Relaxed structures: Ga2Al3P5

Films of Ga2Al3P5 with (11-20) faces were cut to different thicknesses. Each has the bulk's composition, and bare surfaces. Indices refer to the conventional cell of the ordered crystal (R3m). On the cubic axes of the simpler crystal in which Al and Ga aren't told apart, (11-20) is of the type {110}. The in-plane lattice was held at the bulk's, and all atoms relaxed.

Ga2Al3P5 (R3m), relaxed in HSE06 (VASP):
{"group": "R3m", "cell": {"a": 3.865, "c": 47.326}, "sites": [["Al", "3a", 0, 0, 0.2], ["Al", "3a", 0, 0, 0.6001], ["Al", "3a", 0, 0, 0.8], ["Ga", "3a", 0, 0, 0.0001], ["Ga", "3a", 0, 0, 0.3999], ["P", "3a", 0, 0, 0.1499], ["P", "3a", 0, 0, 0.35], ["P", "3a", 0, 0, 0.55], ["P", "3a", 0, 0, 0.75], ["P", "3a", 0, 0, 0.95]]}

The (11-20) surface of Ga2Al3P5 (R3m), 3.9 Å film, relaxed in HSE06 (VASP):
20
Lattice="15.9303 0.0019 0 -0.9382 6.6273 0 0 0 14.9311" pbc="T T F"
P 14.851 1.14 6.321
P 8.275 2.503 6.32
P 1.74 3.765 6.322
P 11.084 5.16 6.323
P 4.539 6.445 6.324
Ga 12.783 0.546 7.193
Al 6.245 1.82 7.211
Ga -0.321 3.148 7.193
Al 9.041 4.505 7.213
Al 2.506 5.766 7.212
Al 9.51 1.191 7.717
Al 2.975 2.452 7.72
Ga 12.314 3.86 7.737
Al 5.776 5.134 7.72
Ga -0.79 6.462 7.739
P 2.209 0.451 8.61
P 11.552 1.846 8.607
P 5.009 3.131 8.607
P 14.381 4.453 8.611
P 7.806 5.817 8.61

The (11-20) surface of Ga2Al3P5 (R3m), 3.9 Å film, relaxed in PBEsol (VASP):
20
Lattice="15.9065 0.0011 0 -0.9371 6.6188 0 0 0 14.9311" pbc="T T F"
P 14.829 1.135 6.318
P 8.25 2.52 6.297
P 1.733 3.744 6.298
P 11.063 5.174 6.318
P 4.525 6.439 6.3
Ga 12.771 0.555 7.211
Al 6.239 1.81 7.233
Ga -0.313 3.135 7.2
Al 9.03 4.504 7.241
Al 2.508 5.734 7.229
Al 9.498 1.194 7.691
Al 2.977 2.425 7.704
Ga 12.302 3.864 7.717
Al 5.771 5.119 7.701
Ga -0.782 6.445 7.728
P 2.2 0.434 8.633
P 11.533 1.864 8.611
P 4.993 3.13 8.635
P 14.36 4.444 8.61
P 7.783 5.829 8.636

The (11-20) surface of Ga2Al3P5 (R3m), 3.9 Å film, relaxed in r2SCAN (VASP):
20
Lattice="15.9268 0.0018 0 -0.938 6.626 0 0 0 14.9311" pbc="T T F"
P 14.845 1.143 6.326
P 8.276 2.502 6.325
P 1.731 3.762 6.328
P 11.087 5.163 6.327
P 4.537 6.441 6.332
Ga 12.786 0.546 7.199
Al 6.244 1.819 7.206
Ga -0.325 3.148 7.197
Al 9.044 4.503 7.211
Al 2.5 5.763 7.21
Al 9.513 1.19 7.719
Al 2.969 2.45 7.724
Ga 12.317 3.859 7.729
Al 5.776 5.132 7.726
Ga -0.794 6.461 7.735
P 2.2 0.449 8.605
P 11.556 1.85 8.6
P 5.006 3.128 8.601
P 14.374 4.456 8.604
P 7.809 5.815 8.606

The (11-20) surface of Ga2Al3P5 (R3m), 5.8 Å film, relaxed in HSE06 (VASP):
30
Lattice="15.9303 0.0019 0 -0.9382 6.6273 0 0 0 16.8613" pbc="T T F"
P 14.994 0.993 6.303
P 8.433 2.325 6.322
P 1.873 3.644 6.323
P 11.243 4.972 6.302
P 4.682 6.298 6.325
Ga 12.783 0.52 6.835
Ga -0.336 3.166 6.845
Al 9.04 4.496 6.848
Al 6.235 1.838 6.853
Al 2.482 5.815 6.857
Ga 15.78 0.155 8.431
P 2.221 0.466 8.431
Al 9.217 1.491 8.43
P 11.585 1.786 8.43
Al 2.665 2.814 8.431
P 5.034 3.113 8.431
Ga 12.023 4.132 8.43
P 14.391 4.441 8.43
Al 5.475 5.462 8.431
P 7.845 5.767 8.431
Ga 12.783 0.52 10.025
Al 6.235 1.838 10.009
Ga -0.337 3.167 10.016
Al 9.04 4.495 10.013
Al 2.482 5.815 10.005
P 8.433 2.325 10.539
P 1.872 3.645 10.539
P 4.682 6.298 10.537
P 14.994 0.993 10.558
P 11.243 4.972 10.558

The (11-20) surface of Ga2Al3P5 (R3m), 5.8 Å film, relaxed in PBEsol (VASP):
30
Lattice="15.9065 0.0011 0 -0.9371 6.6188 0 0 0 16.8613" pbc="T T F"
P 14.977 0.987 6.299
P 8.432 2.313 6.305
P 1.863 3.628 6.307
P 11.247 4.963 6.296
P 4.679 6.279 6.309
Ga 12.772 0.518 6.851
Al 6.231 1.831 6.865
Ga -0.337 3.159 6.863
Al 9.039 4.487 6.86
Al 2.476 5.801 6.871
Ga 15.739 0.165 8.43
P 2.199 0.474 8.431
Al 9.195 1.503 8.43
P 11.567 1.792 8.43
Al 2.64 2.824 8.431
P 5.013 3.117 8.431
Ga 11.997 4.137 8.43
P 14.36 4.443 8.431
Al 5.452 5.469 8.431
P 7.828 5.769 8.43
Ga 12.773 0.518 10.008
Al 6.231 1.831 9.997
Ga -0.338 3.159 9.999
Al 9.039 4.487 10.001
Al 2.476 5.801 9.991
P 14.977 0.987 10.562
P 8.432 2.313 10.556
P 1.862 3.628 10.556
P 11.247 4.963 10.565
P 4.679 6.279 10.553

The (11-20) surface of Ga2Al3P5 (R3m), 5.8 Å film, relaxed in r2SCAN (VASP):
30
Lattice="15.9268 0.0018 0 -0.938 6.626 0 0 0 16.8613" pbc="T T F"
P 14.992 0.995 6.305
P 8.43 2.327 6.326
P 1.866 3.643 6.324
P 11.246 4.975 6.303
P 4.676 6.297 6.329
Ga 12.786 0.522 6.834
Al 6.234 1.838 6.847
Ga -0.337 3.166 6.846
Al 9.043 4.497 6.842
Al 2.477 5.813 6.852
Ga 15.773 0.153 8.431
P 2.216 0.462 8.43
Al 9.22 1.488 8.431
P 11.587 1.786 8.431
Al 2.662 2.809 8.43
P 5.032 3.109 8.431
Ga 12.022 4.129 8.43
P 14.385 4.44 8.43
Al 5.476 5.457 8.431
P 7.848 5.764 8.431
Ga 12.785 0.522 10.029
Al 6.233 1.838 10.014
Ga -0.338 3.167 10.016
Al 9.043 4.497 10.019
Al 2.477 5.813 10.009
P 8.43 2.327 10.536
P 1.865 3.643 10.536
P 4.676 6.297 10.532
P 14.992 0.995 10.557
P 11.246 4.975 10.557

The (11-20) surface of Ga2Al3P5 (R3m), 7.7 Å film, relaxed in HSE06 (VASP):
40
Lattice="15.9303 0.0019 0 -0.9382 6.6273 0 0 0 18.7914" pbc="T T F"
P 14.996 0.992 6.295
P 8.432 2.325 6.301
P 1.871 3.642 6.304
P 11.248 4.972 6.292
P 4.684 6.295 6.308
Ga 12.821 0.483 6.935
Ga -0.301 3.128 6.943
Al 6.275 1.794 6.954
Al 9.084 4.452 6.952
Al 2.524 5.769 6.958
Ga 15.84 0.094 8.32
Al 9.275 1.428 8.306
Al 2.718 2.749 8.312
Ga 12.089 4.069 8.314
Al 5.531 5.4 8.312
P 2.26 0.423 8.479
P 11.621 1.747 8.474
P 5.069 3.073 8.477
P 14.432 4.4 8.475
P 7.881 5.728 8.48
P 14.901 1.087 10.316
P 8.35 2.414 10.312
P 1.791 3.737 10.312
P 11.152 5.061 10.318
P 4.6 6.387 10.315
Ga 12.558 0.755 10.478
Al 6 2.086 10.48
Ga 15.371 3.408 10.471
Al 8.806 4.742 10.485
Al 2.249 6.063 10.479
Al 9.553 1.138 11.84
Al 2.993 2.455 11.833
Al 5.806 5.108 11.838
Ga -0.77 6.442 11.849
Ga 12.352 3.797 11.856
P 2.34 0.328 12.487
P 11.717 1.658 12.499
P 5.153 2.981 12.483
P 14.527 4.305 12.497
P 7.963 5.639 12.49

The (11-20) surface of Ga2Al3P5 (R3m), 7.7 Å film, relaxed in PBEsol (VASP):
40
Lattice="15.9065 0.0011 0 -0.9371 6.6188 0 0 0 18.7914" pbc="T T F"
P 14.981 0.985 6.297
P 8.429 2.319 6.279
P 1.861 3.629 6.284
P 11.25 4.964 6.291
P 4.68 6.28 6.288
Ga 12.813 0.477 6.96
Al 6.275 1.784 6.975
Ga -0.298 3.118 6.964
Al 9.084 4.44 6.978
Al 2.523 5.751 6.98
Ga 15.806 0.095 8.328
Al 9.258 1.436 8.299
Al 2.697 2.751 8.306
Ga 12.07 4.068 8.319
Al 5.513 5.401 8.308
P 2.242 0.426 8.487
P 11.606 1.751 8.479
P 5.049 3.074 8.483
P 14.406 4.397 8.479
P 7.863 5.728 8.49
P 14.874 1.088 10.312
P 8.332 2.419 10.302
P 1.773 3.736 10.304
P 11.137 5.06 10.312
P 4.581 6.383 10.309
Ga 12.539 0.759 10.473
Al 5.981 2.091 10.484
Ga 15.338 3.404 10.463
Al 8.789 4.745 10.492
Al 2.229 6.061 10.485
Al 9.553 1.13 11.814
Al 2.992 2.442 11.811
Ga 12.345 3.787 11.831
Al 5.807 5.093 11.816
Ga -0.766 6.428 11.828
P 2.329 0.32 12.507
P 11.718 1.655 12.5
P 5.149 2.971 12.504
P 14.512 4.294 12.494
P 7.96 5.628 12.512

The (11-20) surface of Ga2Al3P5 (R3m), 7.7 Å film, relaxed in r2SCAN (VASP):
40
Lattice="15.9268 0.0018 0 -0.938 6.626 0 0 0 18.7914" pbc="T T F"
P 14.996 0.989 6.304
P 8.431 2.328 6.305
P 1.863 3.637 6.309
P 11.252 4.977 6.299
P 4.679 6.293 6.312
Ga 12.823 0.485 6.941
Al 6.272 1.796 6.941
Ga -0.304 3.124 6.944
Al 9.084 4.456 6.942
Al 2.516 5.766 6.946
Ga 15.838 0.092 8.328
Al 9.274 1.429 8.307
Al 2.716 2.744 8.313
Ga 12.089 4.072 8.32
Al 5.53 5.397 8.313
P 2.259 0.418 8.475
P 11.62 1.752 8.47
P 5.067 3.069 8.47
P 14.429 4.399 8.472
P 7.881 5.727 8.474
P 14.898 1.086 10.32
P 8.35 2.414 10.317
P 1.79 3.731 10.316
P 11.151 5.065 10.321
P 4.598 6.382 10.321
Ga 12.558 0.759 10.472
Al 5.999 2.084 10.478
Ga 15.369 3.405 10.463
Al 8.805 4.742 10.484
Al 2.247 6.057 10.478
Al 9.553 1.143 11.849
Al 2.985 2.453 11.845
Ga -0.773 6.437 11.848
Ga 12.354 3.798 11.851
Al 5.803 5.109 11.851
P 2.332 0.324 12.483
P 11.721 1.664 12.492
P 5.148 2.98 12.479
P 14.527 4.302 12.487
P 7.962 5.641 12.487
